Crystal record: LiNi2P (P-3c1)

The starting structure is that of Li3As (P-3c1), with the Li on one of its sites replaced by Ni, and As replaced by P.

Method
VASP relaxed the atoms and the lattice in PBE, with PBE PAW potentials (Li_sv, P, Ni_pv), a 520 eV cutoff, Gaussian smearing of 0.1 eV and 5×5×4 k-points along the computed cell's own vectors. The spins are collinear and spin–orbit coupling is left out, so no moment has an orbital part. An atom's moment is the part within a sphere round it, so the atoms' moments needn't add up to the cell's.

Computing times, on virtual CPUs of a shared Intel Xeon server
Method | k-points | Work | Runs | Total CPU time
PBE (VASP) | 5×5×4 | 1 cell of 24 atoms, relaxed | 4 | 4 h
A total includes any relaxation, mostly from another method's geometry, and further runs for band edges, spin states, other properties or references, whose cells and meshes can differ.

A machine-learned potential finds that the relaxed structure, once disturbed, distorts and gains about 16 meV per atom or more. The PBE formation energy is against the pure elements, each relaxed by the same method, and has no fitted corrections. In a test on known compounds, such values lay typically 0.05 eV per atom from measured enthalpies, and over 0.18 in one case of ten. It doesn't show whether the crystal is stable against other compounds.

Structure
The crystal is trigonal (P-3c1). Its 24-atom cell in fractional coordinates:
a, b, c = 6.731, 6.731, 6.747 Å; α, β, γ = 90°, 90°, 120°
Li 0 0 0.5
Li 0 0 0
Li 0.6667 0.3333 0.3436
Li 0.6667 0.3333 0.8436
Li 0.3333 0.6667 0.6564
Li 0.3333 0.6667 0.1564
P 0.3354 0 0.25
P 0.6646 0.6646 0.25
P 0 0.3354 0.25
P 0.3354 0.3354 0.75
P 0 0.6646 0.75
P 0.6646 0 0.75
Ni 0.6073 0.9158 0.4183
Ni 0.3086 0.3927 0.4183
Ni 0.0842 0.6914 0.4183
Ni 0.6073 0.6914 0.9183
Ni 0.0842 0.3927 0.9183
Ni 0.3086 0.9158 0.9183
Ni 0.3927 0.0842 0.5817
Ni 0.6914 0.6073 0.5817
Ni 0.9158 0.3086 0.5817
Ni 0.3927 0.3086 0.0817
Ni 0.9158 0.6073 0.0817
Ni 0.6914 0.0842 0.0817

Spin moments in μB, in the same order of atoms:
PBE: 0.00 0.00 0.00 0.00 0.00 0.00 0.00 0.00 0.00 0.00 0.00 0.00 0.00 0.00 0.00 0.00 0.00 0.00 0.00 0.00 0.00 0.00 0.00 0.00

Results
Property | Method and value
Net spin moment of the 24-atom cell | PBE gives 0.00 μB
Formation energy | PBE gives −0.464 eV/atom
Volume | PBE gives 11.03 Å³ per atom

In PBE the state given has no atom with a moment of 0.1 μB or more, and no gap or one of under 0.1 eV. Its spins started with sizes of 1.5 μB on Ni. The crystal was first relaxed from a start with parallel spins, and two other patterns of signs were then tried at that geometry. Both ended with much the same moments as the first. An order that wasn't tried may lie lower. The relaxation kept the symmetry of the atoms and their starting spins. Any distortions of under 0.02 Å were then averaged out.